Relaxed structures: BaMoO4

In BaMoO4, a fraction x of the Ba atoms was replaced by Sr. Every composition used one cell of 12 atoms with 2 of these sites, and the atoms and the lattice relaxed.

BaMoO4 (P21/m), relaxed in mBEEF (VASP):
{"group": "P2_1/m", "cell": {"a": 4.826, "b": 5.938, "c": 7.581, "beta": 96.64}, "sites": [["Ba", "2e", 0.1638, 0.25, 0.3169], ["Mo", "2e", 0.4172, 0.25, 0.7871], ["O", "2e", 0.2214, 0.75, 0.2153], ["O", "2e", 0.3354, 0.25, 0.0062], ["O", "4f", 0.2948, 0.0109, 0.6595]]}

BaMoO4 (P21/m), relaxed in PBE0 (our DFT code):
{"group": "P2_1/m", "cell": {"a": 4.757, "b": 5.907, "c": 7.591, "beta": 95.91}, "sites": [["Ba", "2e", 0.1726, 0.25, 0.3212], ["Mo", "2e", 0.4142, 0.25, 0.7869], ["O", "2e", 0.2214, 0.75, 0.2186], ["O", "2e", 0.3327, 0.25, 0.0054], ["O", "4f", 0.2936, 0.0098, 0.6602]]}

BaSrMo2O8 (Pm), relaxed in PBEsol (our DFT code):
{"group": "Pm", "cell": {"a": 4.464, "b": 5.812, "c": 7.445, "beta": 95.36}, "sites": [["Ba", "1b", 0.8219, 0.5, 0.6687], ["Mo", "1a", 0.4099, 0, 0.7918], ["Mo", "1b", 0.5872, 0.5, 0.2115], ["O", "1a", 0.325, 0, 0.0184], ["O", "1a", 0.8019, 0, 0.7873], ["O", "1b", 0.197, 0.5, 0.2258], ["O", "1b", 0.6511, 0.5, 0.983], ["O", "2c", 0.2974, 0.2419, 0.6525], ["O", "2c", 0.7108, 0.2494, 0.3389], ["Sr", "1a", 0.1897, 0, 0.3306]]}

BaSrMo2O8 (Pm), relaxed in r2SCAN (our DFT code):
{"group": "Pm", "cell": {"a": 4.564, "b": 5.816, "c": 7.439, "beta": 96.18}, "sites": [["Ba", "1b", 0.8313, 0.5, 0.6729], ["Mo", "1a", 0.4168, 0, 0.7915], ["Mo", "1b", 0.5803, 0.5, 0.2118], ["O", "1a", 0.3301, 0, 0.0167], ["O", "1a", 0.8002, 0, 0.7893], ["O", "1b", 0.1992, 0.5, 0.2263], ["O", "1b", 0.6408, 0.5, 0.9833], ["O", "2c", 0.3009, 0.2403, 0.6517], ["O", "2c", 0.7089, 0.2509, 0.3385], ["Sr", "1a", 0.1817, 0, 0.3279]]}

BaSrMo2O8 (Pm), relaxed in mBEEF (VASP):
{"group": "Pm", "cell": {"a": 4.676, "b": 5.873, "c": 7.495, "beta": 94.77}, "sites": [["Ba", "1b", 0.8282, 0.5, 0.6739], ["Mo", "1a", 0.4042, 0, 0.7893], ["Mo", "1b", 0.5942, 0.5, 0.2138], ["O", "1a", 0.3107, 0, 0.0115], ["O", "1a", 0.7762, 0, 0.7866], ["O", "1b", 0.224, 0.5, 0.2285], ["O", "1b", 0.6652, 0.5, 0.9889], ["O", "2c", 0.2912, 0.239, 0.655], ["O", "2c", 0.719, 0.2539, 0.3367], ["Sr", "1a", 0.1768, 0, 0.3241]]}

BaSrMo2O8 (Pm), relaxed in PBE0 (our DFT code):
{"group": "Pm", "cell": {"a": 4.59, "b": 5.852, "c": 7.492, "beta": 94.51}, "sites": [["Ba", "1b", 0.8216, 0.5, 0.6706], ["Mo", "1a", 0.4033, 0, 0.7899], ["Mo", "1b", 0.595, 0.5, 0.2134], ["O", "1a", 0.3122, 0, 0.0122], ["O", "1a", 0.7803, 0, 0.7856], ["O", "1b", 0.2194, 0.5, 0.2285], ["O", "1b", 0.6658, 0.5, 0.9893], ["O", "2c", 0.2918, 0.2396, 0.6559], ["O", "2c", 0.7178, 0.253, 0.3364], ["Sr", "1a", 0.1833, 0, 0.3259]]}

SrMoO4 (P21/m), relaxed in HSE06 (our DFT code):
{"group": "P2_1/m", "cell": {"a": 4.346, "b": 5.82, "c": 7.43, "beta": 92.84}, "sites": [["Mo", "2e", 0.3842, 0.25, 0.7909], ["O", "2e", 0.2186, 0.75, 0.2203], ["O", "2e", 0.3021, 0.25, 0.0178], ["O", "4f", 0.2783, 0.0031, 0.6591], ["Sr", "2e", 0.1996, 0.25, 0.3362]]}

SrMoO4 (P21/m), relaxed in PBEsol (our DFT code):
{"group": "P2_1/m", "cell": {"a": 4.247, "b": 5.782, "c": 7.389, "beta": 93.57}, "sites": [["Mo", "2e", 0.3887, 0.25, 0.7924], ["O", "2e", 0.1998, 0.75, 0.2186], ["O", "2e", 0.3139, 0.25, 0.0234], ["O", "4f", 0.283, 0.0003, 0.6562], ["Sr", "2e", 0.2009, 0.25, 0.3397]]}

SrMoO4 (P21/m), relaxed in r2SCAN (our DFT code):
{"group": "P2_1/m", "cell": {"a": 4.333, "b": 5.769, "c": 7.398, "beta": 93.88}, "sites": [["Mo", "2e", 0.3943, 0.25, 0.7921], ["O", "2e", 0.2035, 0.75, 0.2195], ["O", "2e", 0.3177, 0.25, 0.0219], ["O", "4f", 0.2845, 0.0011, 0.6565], ["Sr", "2e", 0.196, 0.25, 0.3382]]}

SrMoO4 (P21/m), relaxed in PBE0 (our DFT code):
{"group": "P2_1/m", "cell": {"a": 4.344, "b": 5.816, "c": 7.424, "beta": 92.9}, "sites": [["Mo", "2e", 0.385, 0.25, 0.7909], ["O", "2e", 0.2175, 0.75, 0.2203], ["O", "2e", 0.3033, 0.25, 0.018], ["O", "4f", 0.2788, 0.003, 0.659], ["Sr", "2e", 0.1992, 0.25, 0.3364]]}
